Relaxed structures: BC2N

In BC2N, every B atom was replaced by Al, P or Ga. Each began in the structure of BC2N, and the atoms and the lattice relaxed within its symmetry.

PC2N (P2221), unstable to distortion according to a learned potential, relaxed in PBEsol (Quantum ESPRESSO):
{"group": "P222_1", "cell": {"a": 3.757, "b": 4.611, "c": 3.472}, "sites": [["C", "2b", 0.244, 0.5, 0.5], ["C", "2d", 0.5, 0.2779, 0.25], ["N", "2c", 0, 0.3438, 0.75], ["P", "2a", 0.1867, 0, 0]]}
